Hexagonal Re2GaC from first principles

This crystal was built from Mo2GaC (P63/mmc) by replacing Mo by Re.

r2SCAN: meta-GGA DFT (our DFT code), gave the structure
HSE06: hybrid DFT (our DFT code), relaxed for itself
PET-OMat-S: machine-learned potential, relaxed for itself
MS1: meta-GGA DFT (VASP), relaxed for itself

Computing times, on virtual CPUs of a shared AMD EPYC server
Method | k-points | One run
r2SCAN (our DFT code) | 14×14×3 | 43 s on 1 CPU
r2SCAN (VASP) | 14×14×3 | not given
rSCAN (GPAW) | 14×14×3 | not given
MS1 (VASP) | 14×14×3 | not given
HSE06 (our DFT code) | 11×11×3 | 25 s on 6 CPUs
PET-OMat-S | n/a | under 1 s on 1 CPU
One run is the wall time to compute the 8-atom cell from scratch, at fixed geometry with those k-points, plus any analysis of its bands, orbitals and charges, which differs between methods.

The formation energy's elemental references include diamond-cubic C. HSE06 tends to make a metal's bands too wide and its moments too large, so a GGA is often nearer to measurement. MS1 is a meta-GGA “made simple”, with one fitted parameter. The density of states is a broadened average over interpolated bands, and can be 20% or more from the value at the Fermi level itself.

The crystal is hexagonal, P63/mmc (No. 194), with a = 2.860 Å, c = 14.022 Å. Its sites are C 2a (0, 0, 0); Ga 2c (1/3, 2/3, 1/4); Re 4f (2/3, 1/3, 0.0967).

At 0 K, r2SCAN finds it unstable, with imaginary vibration at the zone centre (down to 42i cm⁻¹). In r2SCAN it is unstable against its elements.

Property | Method and value
Formation energy (eV/atom) | r2SCAN gives 0.320, HSE06 gives 0.329, PET-OMat-S gives 0.292, MS1 gives 0.445
Volume per atom (Å³) | r2SCAN gives 12.42, HSE06 gives 12.35, PET-OMat-S gives 12.76, MS1 gives 12.30
Bulk modulus (GPa) | PET-OMat-S gives 232
Density of states at E_F (states/eV per atom) | r2SCAN gives 0.76, HSE06 gives 0.57, MS1 gives 0.76
Highest phonon at Γ (cm⁻¹) | r2SCAN gives 664, PET-OMat-S gives 665

It has no band gap in r2SCAN, and the states at the Fermi level are mainly Re d. It has none in HSE06 either.